Rb6TeSF2 (Fm-3m)

This crystal was derived from Rb3TeF (Pm-3m) by replacing 50% of the Te by S in an ordered pattern.

We optimised the atoms and lattice with plane-wave HSE06 in VASP, keeping the symmetry. For comparison we relaxed it with r2SCAN (VASP) and the machine-learned potential PET-MAD-S 1.6+D3(BJ).

Computing times, on virtual CPUs of a shared Intel Xeon server
Method | k-points | One run
HSE06 (VASP) | 2×2×2 | 4.2 min on 2 CPUs
r2SCAN (VASP) | 5×5×5 | 7.3 min on 2 CPUs
mBJ (VASP) | 5×5×5 | 6 min on 1 CPU
HLE17 (VASP) | 5×5×5 | 8.3 min on 2 CPUs
B3PW91 (VASP) | 2×2×2 | 73 s on 8 CPUs
PET-MAD-S 1.6+D3(BJ) | n/a | under 1 s on 1 CPU
One run is the wall time to compute the 10-atom cell from scratch, at fixed geometry with those k-points, plus any analysis of its bands, orbitals and charges, which differs between methods. Semilocal runs correct the energies, forces and stresses of HSE06 (VASP) and B3PW91 (VASP) for a coarse k-mesh, and a single run's time leaves them out.

A machine-learned potential finds that this structure, once disturbed, distorts and gains at least 24 meV per atom. Spin-orbit coupling is left out of the properties listed below, though the crystal holds Te. The formation energy's elemental references include the S8 molecule. The HSE06 k-mesh is coarse, which can put its gap about 0.05 eV off.

data_Rb6TeSF2
_symmetry_space_group_name_H-M 'Fm-3m'
_symmetry_Int_Tables_number 225
_cell_length_a 10.908
_cell_length_b 10.908
_cell_length_c 10.908
_cell_angle_alpha 90
_cell_angle_beta 90
_cell_angle_gamma 90
loop_
_atom_site_label
_atom_site_fract_x
_atom_site_fract_y
_atom_site_fract_z
F1 0.25 0.25 0.25
Rb1 0 0.25 0.25
S1 0 0 0
Te1 0 0 0.5

At 0 K, PBEsol in the program VASP finds it unstable, with imaginary vibration at the zone centre (down to 38i cm⁻¹).

Band gap (eV): HSE06 gives 2.91, r2SCAN gives 2.63
Formation energy (eV/atom): HSE06 gives −1.718, r2SCAN gives −1.872, PET-MAD-S 1.6+D3(BJ) gives −1.924
Volume per atom (Å³): HSE06 gives 32.45, r2SCAN gives 31.88, PET-MAD-S 1.6+D3(BJ) gives 30.92
Bulk modulus (GPa): HSE06 gives 19, r2SCAN gives 22, PET-MAD-S 1.6+D3(BJ) gives 24

In HSE06 the gap is direct in this ordered cell; the valence edge is mainly S p; the conduction edge is mainly Rb s and Te s. mBJ in the program VASP disagrees on the band gap, giving 3.83 eV. All-electron WC in the program Elk disagrees on the band gap, giving 1.88 eV.